Relaxed structures: Sc2IrAl

One point defect at a time was put into Sc2IrAl: Al vacancy; Sc-on-Al antisite; Sc vacancy. The perfect cell has 32 atoms. Its lattice was held, and the atoms relaxed.

Sc2IrAl (P4/mmm), relaxed in PBEsol (VASP):
{"group": "P4/mmm", "cell": {"a": 3.292, "c": 6.46}, "sites": [["Al", "1d", 0.5, 0.5, 0.5], ["Ir", "1c", 0.5, 0.5, 0], ["Sc", "2g", 0, 0, 0.2351]]}

A neutral Al vacancy in Sc2IrAl (P4/mmm), 32-atom cell, relaxed in r2SCAN (VASP):
{"group": "I4/mmm", "cell": {"a": 9.394, "c": 13.006}, "sites": [["Al", "2b", 0, 0, 0.5], ["Al", "4c", 0, 0.5, 0], ["Al", "8h", 0.2477, 0.2477, 0.5], ["Ir", "4d", 0, 0.5, 0.25], ["Ir", "4e", 0, 0, 0.2568], ["Ir", "8f", 0.25, 0.25, 0.25], ["Sc", "16n", 0, 0.2409, 0.1285], ["Sc", "16n", 0, 0.2528, 0.3655]]}

A neutral Al vacancy in Sc2IrAl (P4/mmm), 32-atom cell, relaxed in PBEsol (VASP):
{"group": "I4/mmm", "cell": {"a": 9.311, "c": 12.92}, "sites": [["Al", "2b", 0, 0, 0.5], ["Al", "4c", 0, 0.5, 0], ["Al", "8h", 0.2469, 0.2469, 0.5], ["Ir", "4d", 0, 0.5, 0.25], ["Ir", "4e", 0, 0, 0.2567], ["Ir", "8f", 0.25, 0.25, 0.25], ["Sc", "16n", 0, 0.2406, 0.1283], ["Sc", "16n", 0, 0.2529, 0.3652]]}

A neutral Sc-on-Al antisite in Sc2IrAl (P4/mmm), 32-atom cell, relaxed in r2SCAN (VASP):
{"group": "I4/mmm", "cell": {"a": 9.394, "c": 13.006}, "sites": [["Al", "2b", 0, 0, 0.5], ["Al", "4c", 0, 0.5, 0], ["Al", "8h", 0.2423, 0.2423, 0], ["Ir", "4d", 0, 0.5, 0.25], ["Ir", "4e", 0, 0, 0.249], ["Ir", "8f", 0.25, 0.25, 0.25], ["Sc", "2a", 0, 0, 0], ["Sc", "16n", 0, 0.249, 0.3697], ["Sc", "16n", 0, 0.2552, 0.1361]]}

A neutral Sc-on-Al antisite in Sc2IrAl (P4/mmm), 32-atom cell, relaxed in PBEsol (VASP):
{"group": "I4/mmm", "cell": {"a": 9.311, "c": 12.92}, "sites": [["Al", "2b", 0, 0, 0.5], ["Al", "4c", 0, 0.5, 0], ["Al", "8h", 0.2431, 0.2431, 0], ["Ir", "4d", 0, 0.5, 0.25], ["Ir", "4e", 0, 0, 0.2501], ["Ir", "8f", 0.25, 0.25, 0.25], ["Sc", "2a", 0, 0, 0], ["Sc", "16n", 0, 0.2493, 0.3692], ["Sc", "16n", 0, 0.2544, 0.136]]}

A neutral Sc vacancy in Sc2IrAl (P4/mmm), 32-atom cell, relaxed in r2SCAN (VASP):
{"group": "I4mm", "cell": {"a": 9.394, "c": 13.006}, "sites": [["Al", "8d", 0, 0.2233, 0.7665], ["Al", "8d", 0, 0.2339, 0.2413], ["Ir", "8d", 0, 0.2488, 0.4981], ["Ir", "8d", 0, 0.267, 0.0013], ["Sc", "2a", 0, 0, 0.0752], ["Sc", "2a", 0, 0, 0.3838], ["Sc", "2a", 0, 0, 0.6126], ["Sc", "4b", 0, 0.5, 0.1229], ["Sc", "4b", 0, 0.5, 0.3755], ["Sc", "8c", 0.2443, 0.2443, 0.62], ["Sc", "8c", 0.2473, 0.2473, 0.3849]]}

A neutral Sc vacancy in Sc2IrAl (P4/mmm), 32-atom cell, relaxed in PBEsol (VASP):
{"group": "I4mm", "cell": {"a": 9.311, "c": 12.92}, "sites": [["Al", "8d", 0, 0.2238, 0.7663], ["Al", "8d", 0, 0.2341, 0.2416], ["Ir", "8d", 0, 0.249, 0.4982], ["Ir", "8d", 0, 0.2676, 0.0012], ["Sc", "2a", 0, 0, 0.0744], ["Sc", "2a", 0, 0, 0.384], ["Sc", "2a", 0, 0, 0.6125], ["Sc", "4b", 0, 0.5, 0.1232], ["Sc", "4b", 0, 0.5, 0.3757], ["Sc", "8c", 0.2446, 0.2446, 0.6198], ["Sc", "8c", 0.2474, 0.2474, 0.3851]]}
